Hexagonal Co3MnSiO7 from first principles

The starting structure is that of Mn4SiO7 (P63), with the Mn on one of its sites replaced by Co.

Method
VASP relaxed the atoms and the lattice in PBE+U, with PBE PAW potentials (O, Si, Mn_pv, Co), a 520 eV cutoff, Gaussian smearing of 0.05 eV, U = 3.9 eV on Mn d, U = 3.32 eV on Co d and 4×4×5 k-points along the computed cell's own vectors. r2SCAN was run once at that geometry, with no U, from the same starting spins. The spins are collinear and spin–orbit coupling is left out, so no moment has an orbital part. An atom's moment is the part within a sphere round it, so the atoms' moments needn't add up to the cell's. In a test, such moments on V to Ni lay typically 0.2 to 0.4 μB from measured ordered moments. In a test, a search of spin orders like the one below ended with antiparallel spins for three in four known antiferromagnets, and with parallel ones for seven in eight ferromagnets.

Computing times, on virtual CPUs of a shared Intel Xeon server
Method | k-points | Work | Runs | Total CPU time
PBE+U (VASP) | 4×4×5 | 1 cell of 24 atoms, relaxed | 18 | 15 h
r2SCAN (VASP) | 4×4×5 | 1 cell of 24 atoms, fixed geometry | 1 | 4.9 h
A total includes any relaxation, mostly from another method's geometry, and further runs for band edges, spin states, other properties or references, whose cells and meshes can differ.

The PBE+U formation energy is against the pure elements, each relaxed by the same method but with no U on Mn or Co. It includes the fitted corrections of Wang et al. (2021) that the Materials Project uses: −0.687 eV for each O, −1.668 eV for each Mn and −1.638 eV for each Co. In a test on known compounds, such values lay typically 0.05 eV per atom from measured enthalpies, and over 0.18 in one case of ten. It doesn't show whether the crystal is stable against other compounds.

Structure
The crystal is hexagonal (P63). Its 24-atom cell in extended XYZ format, in Å:
24
Lattice="7.8253 0 0 -3.9127 6.7769 0 0 0 4.8472" pbc="T T T"
O 3.913 2.259 1.081
O 0 4.518 3.505
O -2.467 6.411 3.595
O 4.318 5.342 1.171
O 1.04 1.069 1.171
O 2.873 5.708 3.595
O -0.406 1.435 3.595
O 6.38 0.366 1.171
O -0.515 5.93 1.01
O 4.877 3.411 3.434
O 2.432 2.518 3.434
O 1.48 4.259 1.01
O 4.428 0.847 3.434
O -0.965 3.366 1.01
Si 0 4.518 0.3
Si 3.913 2.259 2.723
Mn 0 0 2.381
Mn 0 0 4.805
Co 3.218 3.976 4.792
Co 2.773 0.799 4.792
Co 5.747 2.002 4.792
Co -1.834 4.775 2.368
Co 1.14 5.978 2.368
Co 0.695 2.801 2.368

Spin moments in μB, in the same order of atoms:
PBE+U: −0.08 0.08 0.00 0.00 0.00 0.00 0.00 0.00 0.03 −0.03 −0.03 0.03 −0.03 0.03 0.00 0.00 2.95 −2.95 −2.74 −2.74 −2.74 2.74 2.74 2.74
r2SCAN: −0.11 0.11 0.00 0.00 0.00 0.00 0.00 0.00 0.04 −0.04 −0.04 0.04 −0.04 0.04 0.00 0.00 2.73 −2.73 −2.70 −2.70 −2.70 2.70 2.70 2.70

Results
Property | Method and value
Net spin moment of the 24-atom cell | PBE+U gives 0.00 μB, r2SCAN gives 0.00 μB
Formation energy | PBE+U gives −1.908 eV/atom
Volume | PBE+U gives 10.71 Å³ per atom

In PBE+U the state given has antiparallel spins that cancel, and a gap at the computed k-points. Its spins started with sizes of 5 μB on Mn and 4 μB on Co. The crystal was first relaxed from a start with parallel spins, and two other patterns of signs were then tried at that geometry. The lower lay 32 meV per atom of Co or Mn below the first state, so it was relaxed in its turn and is the one given. The first had parallel spins, with a net moment of 24.00 μB for this cell. An order that wasn't tried may lie lower. The same was done from low starting moments on Co, which ended 221 meV per atom higher, with up to 1.0 μB on Co. The relaxation kept the symmetry of the atoms and their starting spins. Any distortions of under 0.02 Å were then averaged out.